Trigonal LaPtSb from first principles

The starting structure is a calculated one from the Alexandria database (agm003160713).

Our DFT code relaxed the cell in r2SCAN, with our DFT code's soft PAW datasets, plane waves to 500 eV, Gaussian smearing of 0.1 eV. A copy was also relaxed with the hybrid HSE06 (our DFT code).

Computing times, on virtual CPUs of a shared AMD EPYC server
Method | k-points | One run
r2SCAN (our DFT code) | 10×10×10 | 32 s on 1 CPU
r2SCAN (VASP) | 10×10×10 | not given
revTPSS (VASP) | 10×10×10 | not given
HSE06 (our DFT code) | 8×8×8 | 43 s on 4 CPUs
One run is the wall time to compute the 3-atom cell from scratch, at fixed geometry with those k-points, plus any analysis of its bands, orbitals and charges, which differs between methods.

The plasma energy is the unscreened one, from the bands' slopes on the Fermi surface, which was sampled on a fine grid of its own, and not on the k-mesh. It is not the plasmon's energy, which is shifted by transitions between bands. Among metals that have been measured, Drude fits to optical data mostly come within 10% of such values for simple and noble metals. They are up to about 40% lower for transition metals and their compounds, and lower still for strongly correlated ones. The mean over directions is a root mean square. Spin-orbit coupling can matter with Pt: in tests on metals with 5d elements, it lowered the plasma energy by 5% typically and 17% at most. The product ρλ of resistivity and mean free path follows from the Fermi surface alone, which was sampled on a fine grid of its own, and not on the k-mesh. It assumes one mean free path λ for all electrons, and gives neither ρ nor λ by itself. The smaller it is, the less resistivity a thin film's or wire's surfaces add. As a guide to real films it is rough: among metals that have been measured, fits to resistivity against thickness match it for some, and are larger for most, at times tenfold. The mean over directions is a harmonic one. Spin-orbit coupling can matter with Pt: in tests on W and Pt, it raised ρλ by 10 to 25%. HSE06 tends to make a metal's bands too wide and its moments too large, so a GGA is often nearer to measurement.

Property | Method and value
Formation energy (eV/atom) | r2SCAN gives −1.328, HSE06 gives −1.404
Volume per atom (Å³) | r2SCAN gives 25.63, HSE06 gives 25.36
Drude plasma energy (mean over directions), in eV | r2SCAN gives 2.55
Resistivity times mean free path, ρλ (mean over directions), in 10⁻¹⁶ Ω m² | r2SCAN gives 34.6

It has no band gap in r2SCAN. It has none in HSE06 either.

A sample of this composition has been made, with a cell that fits P63mc (Du et al., 2019).

At 0 K, r2SCAN finds no imaginary vibration at the zone centre. The machine-learned potential PET-MAD-S 1.6 relaxes the crystal into a higher symmetry, or very nearly so.

The crystal is trigonal, P3m1 (No. 156), with a = 4.566 Å, c = 4.259 Å. Its sites are Sb 1c (2/3, 1/3, 0.509); La 1a (0, 0, 0.000); Pt 1b (1/3, 2/3, 0.455).